Relaxed structures: Nb8TaIr23

A second Ta atom was put on Ir sites at different distances from the first, in Ta-doped NbIr3. All runs used one cell of 32 atoms, in which the atoms and the lattice relaxed.

Nb8TaIr23 (P4/mmm), relaxed in r2SCAN:
{"group": "P4/mmm", "cell": {"a": 7.839, "c": 7.788}, "sites": [["Ir", "1b", 0, 0, 0.5], ["Ir", "1c", 0.5, 0.5, 0], ["Ir", "1d", 0.5, 0.5, 0.5], ["Ir", "2e", 0, 0.5, 0.5], ["Ir", "2f", 0, 0.5, 0], ["Ir", "8s", 0, 0.2519, 0.2488], ["Ir", "8t", 0.2497, 0.5, 0.252], ["Nb", "4j", 0.2558, 0.2558, 0], ["Nb", "4k", 0.2493, 0.2493, 0.5], ["Ta", "1a", 0, 0, 0]]}

Nb8TaIr23 (P4/mmm), relaxed in PBEsol:
{"group": "P4/mmm", "cell": {"a": 7.802, "c": 7.754}, "sites": [["Ir", "1b", 0, 0, 0.5], ["Ir", "1c", 0.5, 0.5, 0], ["Ir", "1d", 0.5, 0.5, 0.5], ["Ir", "2e", 0, 0.5, 0.5], ["Ir", "2f", 0, 0.5, 0], ["Ir", "8s", 0, 0.2519, 0.2489], ["Ir", "8t", 0.2497, 0.5, 0.2519], ["Nb", "4j", 0.2554, 0.2554, 0], ["Nb", "4k", 0.2494, 0.2494, 0.5], ["Ta", "1a", 0, 0, 0]]}

Nb4TaIr11 (Amm2), close pair, relaxed in r2SCAN:
{"group": "Amm2", "cell": {"a": 7.888, "b": 11.059, "c": 11.089}, "sites": [["Ir", "4c", 0.2488, 0, 0.7519], ["Ir", "4c", 0.2514, 0, 0.252], ["Ir", "4d", 0, 0.1233, 0.6242], ["Ir", "4d", 0, 0.1244, 0.3758], ["Ir", "4d", 0, 0.125, 0.8739], ["Ir", "4d", 0, 0.1263, 0.1263], ["Ir", "4e", 0.5, 0.1237, 0.1263], ["Ir", "4e", 0.5, 0.1262, 0.3728], ["Ir", "4e", 0.5, 0.1266, 0.6254], ["Ir", "8f", 0.2471, 0.2497, 0.9985], ["Nb", "4c", 0.2381, 0, 0.0057], ["Nb", "4c", 0.2524, 0, 0.501], ["Nb", "8f", 0.243, 0.2472, 0.2452], ["Ta", "4e", 0.5, 0.1307, 0.8775]]}

Nb4TaIr11 (Amm2), close pair, relaxed in PBEsol:
{"group": "Amm2", "cell": {"a": 7.843, "b": 11.011, "c": 11.037}, "sites": [["Ir", "4c", 0.2488, 0, 0.2519], ["Ir", "4c", 0.2516, 0, 0.7517], ["Ir", "4d", 0, 0.1239, 0.1264], ["Ir", "4d", 0, 0.1259, 0.373], ["Ir", "4d", 0, 0.1264, 0.625], ["Ir", "4e", 0.5, 0.1236, 0.6242], ["Ir", "4e", 0.5, 0.1243, 0.3758], ["Ir", "4e", 0.5, 0.1251, 0.874], ["Ir", "4e", 0.5, 0.1262, 0.1262], ["Ir", "8f", 0.2527, 0.2499, 0.9987], ["Nb", "4c", 0.2481, 0, 0.5008], ["Nb", "4c", 0.2606, 0, 0.0052], ["Nb", "8f", 0.2563, 0.2473, 0.2458], ["Ta", "4d", 0, 0.1302, 0.8769]]}

Nb4TaIr11 (P4/mmm), middle pair, relaxed in r2SCAN:
{"group": "P4/mmm", "cell": {"a": 7.883, "c": 3.886}, "sites": [["Ir", "1c", 0.5, 0.5, 0], ["Ir", "2f", 0, 0.5, 0], ["Ir", "4m", 0, 0.255, 0.5], ["Ir", "4o", 0.2496, 0.5, 0.5], ["Nb", "4j", 0.2546, 0.2546, 0], ["Ta", "1a", 0, 0, 0]]}

Nb4TaIr11 (P4/mmm), middle pair, relaxed in PBEsol:
{"group": "P4/mmm", "cell": {"a": 7.842, "c": 3.871}, "sites": [["Ir", "1c", 0.5, 0.5, 0], ["Ir", "2f", 0, 0.5, 0], ["Ir", "4m", 0, 0.255, 0.5], ["Ir", "4o", 0.2496, 0.5, 0.5], ["Nb", "4j", 0.2544, 0.2544, 0], ["Ta", "1a", 0, 0, 0]]}

Nb4TaIr11 (Ama2), far pair, relaxed in r2SCAN:
{"group": "Ama2", "cell": {"a": 7.88, "b": 11.064, "c": 11.081}, "sites": [["Ir", "4a", 0, 0, 0.2529], ["Ir", "4a", 0, 0, 0.7493], ["Ir", "4b", 0.25, 0.1235, 0.6241], ["Ir", "4b", 0.25, 0.1244, 0.8765], ["Ir", "4b", 0.25, 0.1244, 0.374], ["Ir", "4b", 0.25, 0.126, 0.126], ["Ir", "4b", 0.25, 0.373, 0.1243], ["Ir", "4b", 0.25, 0.3754, 0.8752], ["Ir", "4b", 0.25, 0.3768, 0.6253], ["Ir", "8c", 0.0017, 0.2497, 0.9983], ["Nb", "4a", 0, 0, 0.0075], ["Nb", "4a", 0, 0, 0.5006], ["Nb", "8c", 0.0064, 0.2523, 0.747], ["Ta", "4b", 0.25, 0.3749, 0.3737]]}

Nb4TaIr11 (Ama2), far pair, relaxed in PBEsol:
{"group": "Ama2", "cell": {"a": 7.839, "b": 11.013, "c": 11.029}, "sites": [["Ir", "4a", 0, 0, 0.2527], ["Ir", "4a", 0, 0, 0.7493], ["Ir", "4b", 0.25, 0.1236, 0.6242], ["Ir", "4b", 0.25, 0.1244, 0.374], ["Ir", "4b", 0.25, 0.1246, 0.8764], ["Ir", "4b", 0.25, 0.1259, 0.1259], ["Ir", "4b", 0.25, 0.3732, 0.1242], ["Ir", "4b", 0.25, 0.3755, 0.8752], ["Ir", "4b", 0.25, 0.3767, 0.6254], ["Ir", "8c", 0.0017, 0.2498, 0.9984], ["Nb", "4a", 0, 0, 0.007], ["Nb", "4a", 0, 0, 0.5004], ["Nb", "8c", 0.0058, 0.2521, 0.7473], ["Ta", "4b", 0.25, 0.375, 0.3739]]}
